Relaxed structures: AlVO4

In AlVO4, every V atom was replaced by As, Nb or Ta. Each began in the structure of AlVO4, and the atoms and the lattice relaxed within its symmetry.

AlVO4 (P-421m), unstable to distortion according to a learned potential, relaxed in PBEsol (GPAW):
{"group": "P-42_1m", "cell": {"a": 4.542, "c": 5.615}, "sites": [["Al", "2a", 0, 0, 0], ["O", "4e", 0.1999, 0.3001, 0.1394], ["O", "4e", 0.2118, 0.2882, 0.6148], ["V", "2c", 0, 0.5, 0.4076]]}

AlTaO4 (P-421m), unstable to distortion according to a learned potential, relaxed in PBEsol (GPAW):
{"group": "P-42_1m", "cell": {"a": 4.723, "c": 5.72}, "sites": [["Al", "2a", 0, 0, 0], ["O", "4e", 0.2027, 0.2973, 0.1293], ["O", "4e", 0.2116, 0.2884, 0.6338], ["Ta", "2c", 0, 0.5, 0.4005]]}

AlTaO4 (P-421m), held on the lattice of AlVO4, relaxed in PBEsol (GPAW):
{"group": "P-42_1m", "cell": {"a": 4.542, "c": 5.618}, "sites": [["Al", "2a", 0, 0, 0], ["O", "4e", 0.2077, 0.2923, 0.6516], ["O", "4e", 0.208, 0.292, 0.1358], ["Ta", "2c", 0, 0.5, 0.405]]}
